Relaxed structures: Ba3Nb2TiO9

In Ba3Nb2TiO9, every Ti atom was replaced by Zr or Hf. Each began in the structure of Ba3Nb2TiO9, and the atoms and the lattice relaxed within its symmetry.

Ba3Nb2ZrO9 (P-3m1), relaxed in r2SCAN (VASP):
{"group": "P-3m1", "cell": {"a": 5.847, "c": 7.158}, "sites": [["Ba", "1a", 0, 0, 0], ["Ba", "2d", "1/3", "2/3", 0.3339], ["Nb", "2d", "1/3", "2/3", 0.8377], ["O", "3e", 0, 0.5, 0], ["O", "6i", 0.1697, 0.3393, 0.6714], ["Zr", "1b", 0, 0, 0.5]]}

Ba3Nb2HfO9 (P-3m1), relaxed in PBEsol (VASP):
{"group": "P-3m1", "cell": {"a": 5.794, "c": 7.09}, "sites": [["Ba", "1a", 0, 0, 0], ["Ba", "2d", "1/3", "2/3", 0.3341], ["Hf", "1b", 0, 0, 0.5], ["Nb", "2d", "1/3", "2/3", 0.8375], ["O", "3e", 0, 0.5, 0], ["O", "6i", 0.1685, 0.337, 0.6698]]}
